Relaxed structures: TiV2Se6

One point defect at a time was put into a sheet of TiV2Se6: Se vacancy (next to 2 Ti and 1 V); V vacancy; Ti-on-V antisite. The perfect cell has 27 atoms. Its lattice was held, and the atoms relaxed.

A sheet of TiV2Se6, spin-polarized, relaxed in r2SCAN:
27
Lattice="-10.3156 0 0 5.1578 -8.987 0 0 0 16.1921" pbc="T T F"
Se -6.877 -3.974 6.528
Se -3.439 -3.974 6.528
Se 0 -3.974 6.528
Se -5.158 -6.944 6.571
Se -1.719 -6.944 6.571
Se 1.719 -6.944 6.571
Se -8.596 -1.034 6.561
Se -5.158 -1.034 6.561
Se -1.719 -1.034 6.561
V -6.877 -5.893 8.062
V -3.439 -5.893 8.062
V 0 -5.893 8.062
V -5.158 -3.094 8.13
V -1.719 -3.094 8.13
V 1.719 -3.094 8.13
Ti -6.877 0 8.096
Ti -3.439 0 8.096
Ti 0 0 8.096
Se -3.439 -7.953 9.631
Se 0 -7.953 9.631
Se 3.439 -7.953 9.631
Se -6.877 -2.042 9.621
Se -3.439 -2.042 9.621
Se 0 -2.042 9.621
Se -5.158 -5.013 9.664
Se -1.719 -5.013 9.664
Se 1.719 -5.013 9.664

A neutral Se vacancy (next to 2 Ti and 1 V) in a sheet of TiV2Se6, 27-atom cell, spin-polarized, relaxed in r2SCAN:
26
Lattice="-10.3156 0 0 5.1578 -8.987 0 0 0 16.1921" pbc="T T F"
Se -5.158 -6.976 6.511
Se 0 -4.02 6.459
Se -1.71 -6.987 6.565
Se 1.71 -6.987 6.565
Se -6.811 -3.919 6.57
Se -3.505 -3.919 6.57
Se -8.486 -1.013 6.597
Se -1.829 -1.013 6.597
V -6.798 -5.923 7.998
V -3.517 -5.923 7.998
Ti 0 -0.128 7.971
V 0 -5.852 8.108
V -1.608 -3.161 8.113
V 1.608 -3.161 8.113
Ti -1.888 -8.742 8.255
Ti 1.888 -8.742 8.255
V -5.158 -3.31 8.292
Se -6.824 -2.005 9.43
Se -3.492 -2.005 9.43
Se 0 -7.97 9.639
Se -1.736 -5.009 9.65
Se 1.736 -5.009 9.65
Se 0 -2.043 9.631
Se -3.554 -7.927 9.684
Se 3.554 -7.927 9.684
Se -5.158 -5.11 9.731

A neutral Se vacancy (next to 2 Ti and 1 V) in a sheet of TiV2Se6, 27-atom cell, spin-polarized, relaxed in PBEsol:
26
Lattice="-9.9968 0 0 4.9984 -8.6676 0 0 0 16.1921" pbc="T T F"
Se -4.998 -6.686 6.499
Se -1.672 -6.674 6.515
Se 1.672 -6.674 6.515
Se 0 -3.864 6.458
Se -6.609 -3.823 6.514
Se -3.388 -3.823 6.514
Se -8.204 -0.982 6.545
Se -1.793 -0.982 6.545
Ti 0 -0.094 7.97
V -6.613 -5.72 8.071
V -3.384 -5.72 8.071
V 0 -5.683 8.099
V -1.635 -3.067 8.08
V 1.635 -3.067 8.08
Ti -1.795 -8.423 8.218
Ti 1.795 -8.423 8.218
V -4.998 -3.245 8.25
Se -6.613 -1.938 9.49
Se -3.384 -1.938 9.49
Se 0 -1.998 9.606
Se -3.436 -7.651 9.716
Se 3.436 -7.651 9.716
Se 0 -7.634 9.711
Se -1.68 -4.818 9.69
Se 1.68 -4.818 9.69
Se -4.998 -4.945 9.795

A neutral V vacancy in a sheet of TiV2Se6, 27-atom cell, spin-polarized, relaxed in r2SCAN:
26
Lattice="-10.3156 0 0 5.1578 -8.987 0 0 0 16.1921" pbc="T T F"
Se -5.158 -0.937 6.499
Se -5.158 -6.956 6.581
Se -1.736 -6.937 6.557
Se 1.736 -6.937 6.557
Se -6.911 -4.003 6.571
Se -3.404 -4.003 6.571
Se 0 -3.948 6.631
Se -8.61 -1.06 6.573
Se -1.706 -1.06 6.573
V 0 -5.939 7.962
Ti -6.838 -0.041 8.048
Ti -3.478 -0.041 8.048
V -6.792 -5.852 8.093
V -3.523 -5.852 8.093
V -8.416 -3.068 8.189
V -1.899 -3.068 8.189
Ti 0 -0.048 8.171
Se -3.42 -7.953 9.624
Se 3.42 -7.953 9.624
Se 0 -7.932 9.604
Se -5.158 -4.981 9.606
Se -1.711 -5.028 9.627
Se 1.711 -5.028 9.627
Se 0 -2.072 9.614
Se -6.889 -2.026 9.621
Se -3.426 -2.026 9.621

A neutral V vacancy in a sheet of TiV2Se6, 27-atom cell, spin-polarized, relaxed in PBEsol:
26
Lattice="-9.9968 0 0 4.9984 -8.6676 0 0 0 16.1921" pbc="T T F"
Se -4.998 -6.702 6.539
Se -1.683 -6.703 6.517
Se 1.683 -6.703 6.517
Se -8.349 -1.025 6.534
Se -4.998 -0.971 6.506
Se -1.647 -1.025 6.534
Se -6.653 -3.833 6.595
Se -3.344 -3.833 6.595
Se 0 -3.836 6.563
V 0 -5.691 8.004
V -6.617 -5.704 8.089
V -3.379 -5.704 8.089
Ti -6.622 -0.024 8.071
Ti -3.374 -0.024 8.071
V -8.191 -2.914 8.152
V -1.806 -2.914 8.152
Ti 0 -0.037 8.156
Se -4.998 -4.755 9.558
Se -1.644 -4.841 9.64
Se 1.644 -4.841 9.64
Se -6.659 -2.003 9.637
Se -3.338 -2.003 9.637
Se -3.317 -7.651 9.676
Se 0 -7.667 9.66
Se 3.317 -7.651 9.676
Se 0 -1.971 9.665

A neutral Ti-on-V antisite in a sheet of TiV2Se6, 27-atom cell, spin-polarized, relaxed in r2SCAN:
27
Lattice="-10.3156 0 0 5.1578 -8.987 0 0 0 16.1921" pbc="T T F"
Se -1.691 -6.963 6.534
Se 1.691 -6.963 6.534
Se -6.916 -3.996 6.533
Se -3.4 -3.996 6.533
Se 0 -3.995 6.485
Se -5.158 -1.015 6.547
Se -5.158 -6.923 6.611
Se -8.601 -1.035 6.565
Se -1.715 -1.035 6.565
Ti -5.158 -8.957 8.069
Ti -1.73 -8.964 8.105
Ti 1.73 -8.964 8.105
V -3.323 -5.93 8.069
V 0 -5.873 8.095
V 3.323 -5.93 8.069
Ti -5.158 -3.051 8.128
V -1.643 -3.111 8.11
V 1.643 -3.111 8.11
Se -3.434 -7.958 9.648
Se 3.434 -7.958 9.648
Se 0 -7.948 9.635
Se -5.158 -5.038 9.619
Se -6.913 -2.03 9.622
Se -3.403 -2.03 9.622
Se 0 -2.028 9.637
Se -1.71 -5.001 9.696
Se 1.71 -5.001 9.696

A neutral Ti-on-V antisite in a sheet of TiV2Se6, 27-atom cell, spin-polarized, relaxed in PBEsol:
27
Lattice="-9.9968 0 0 4.9984 -8.6676 0 0 0 16.1921" pbc="T T F"
Se -1.641 -6.699 6.518
Se 1.641 -6.699 6.518
Se -6.706 -3.864 6.521
Se -3.29 -3.864 6.521
Se 0 -3.851 6.464
Se -8.333 -1.012 6.52
Se -4.998 -0.976 6.5
Se -1.664 -1.012 6.52
Se -4.998 -6.672 6.567
Ti -4.998 -8.635 8.071
V -3.203 -5.725 8.078
V 0 -5.686 8.095
V 3.203 -5.725 8.078
V -1.579 -2.973 8.101
V 1.579 -2.973 8.101
Ti -4.998 -2.936 8.123
Ti -6.665 -0.007 8.11
Ti -3.332 -0.007 8.11
Se -4.998 -4.872 9.632
Se -3.331 -7.655 9.67
Se 0 -7.653 9.673
Se 3.331 -7.655 9.67
Se -1.646 -4.82 9.707
Se 1.646 -4.82 9.707
Se -6.717 -1.961 9.675
Se -3.28 -1.961 9.675
Se 0 -1.965 9.673
